Computed properties of TaNbMoCo (F-43m)

This crystal was modelled from TaNbMoRu (F-43m; itself made from Nb2WRu by substitution) by replacing Ru by Co.

Method
PBE: plane-wave DFT (VASP), gave the structure
PET-OMat-S: machine-learned potential, relaxed for itself

Computing times, on virtual CPUs of a shared server
Method | k-points | One run
PBE (VASP) | 10×10×10 | 1.8 min on 1 CPU
r2SCAN (VASP) | 10×10×10 | 3.5 min on 4 CPUs
PET-OMat-S | n/a | under 1 s on 1 CPU
One run is the wall time to compute the 4-atom cell from scratch, at fixed geometry with those k-points, plus any analysis of its bands, orbitals and charges, which differs between methods.

The plasma energy is the unscreened one, from the bands' slopes on the Fermi surface, which was sampled on a fine grid of its own, and not on the k-mesh. It is not the plasmon's energy, which is shifted by transitions between bands. Among metals that have been measured, Drude fits to optical data mostly come within 10% of such values for simple and noble metals. They are up to about 40% lower for transition metals and their compounds, and lower still for strongly correlated ones. Spin-orbit coupling can matter with Ta: in tests on metals with 5d elements, it lowered the plasma energy by 5% typically and 17% at most. Bulk TaNbMoCo was computed with parallel spins. At its relaxed geometry under PBE, the lower of two antiparallel starts ends within 15 meV per magnetic atom, so the true order is left open.

Structure
data_TaNbMoCo
_symmetry_space_group_name_H-M 'F-43m'
_symmetry_Int_Tables_number 216
_cell_length_a 6.315
_cell_length_b 6.315
_cell_length_c 6.315
_cell_angle_alpha 90
_cell_angle_beta 90
_cell_angle_gamma 90
loop_
_atom_site_label
_atom_site_fract_x
_atom_site_fract_y
_atom_site_fract_z
Nb1 0.25 0.25 0.75
Mo1 0.25 0.25 0.25
Co1 0 0 0.5
Ta1 0 0 0

Properties
Property | Method and value
Formation energy (eV/atom) | PBE gives 0.101, PET-OMat-S gives 0.114
Spin moment per atom (μB) | PBE gives 0.32
Volume per atom (Å³) | PBE gives 15.74, PET-OMat-S gives 15.81
Drude plasma energy (mean over directions), in eV | PBE gives 4.00

It has no band gap in PBE, and the states at the Fermi level are mainly Co d and Mo d.

Stability
At 0 K, PET-OMat-S finds no imaginary vibration in a supercell of 32 atoms. In PBE it is unstable against its elements.